Crystal record: Ti3Mo2Si2C7 (R3m)

The starting structure is that of SiC (F-43m), with 3/7 of the Si replaced by Ti and 2/7 of the Si replaced by Mo in one ordered arrangement.

Structure relaxed by r2SCAN in the program VASP. Relaxed separately: PBEsol (Quantum ESPRESSO) and the machine-learned potential PET-OMat-S.

Computing times, on virtual CPUs of a shared Intel Xeon server
Method | k-points | One run
r2SCAN (VASP) | 11×11×11 | not given
PBEsol (Quantum ESPRESSO) | 11×11×11 | 21 min on 16 CPUs
mBEEF (VASP) | 11×11×11 | not given
PET-OMat-S | n/a | under 1 s on 1 CPU
One run is the wall time to compute the 14-atom cell from scratch, at fixed geometry with those k-points, plus any analysis of its bands, orbitals and charges, which differs between methods.

The formation energy's elemental references include diamond-cubic C. The density of states is a broadened average over interpolated bands, and can be 20% or more from the value at the Fermi level itself.

The crystal is trigonal (R3m). Its primitive cell in POSCAR format:
Ti3Mo2Si2C7
1.0
-3.2143 0 0
1.6072 -2.7837 0
1.6072 0.9279 19.1493
C Si Ti Mo
7 2 3 2
Direct
0.0013 0.0006 0.0019
0.5693 0.2846 0.8539
0.1497 0.5748 0.7245
0.7157 0.8578 0.5736
0.2861 0.1431 0.4292
0.8531 0.4265 0.2796
0.4208 0.7104 0.1312
0.5036 0.2518 0.7555
0.3549 0.6775 0.0324
0.9292 0.9646 0.8937
0.213 0.1065 0.3195
0.7818 0.3909 0.1727
0.0765 0.5382 0.6147
0.6452 0.8226 0.4678

At 0 K, PET-OMat-S finds no imaginary vibration in a supercell of 56 atoms.

Method | Formation energy (eV/atom) | Volume per atom (Å³) | Bulk modulus (GPa) | Density of states within 0.4 eV of E_F (states/eV per atom)
r2SCAN | −0.066 | 12.24 | n/a | 0.26
PBEsol | 0.072 | 12.03 | n/a | 0.28
PET-OMat-S | 0.057 | 12.37 | 180 | n/a

It has no band gap in r2SCAN, and the states at the Fermi level are mainly Mo d.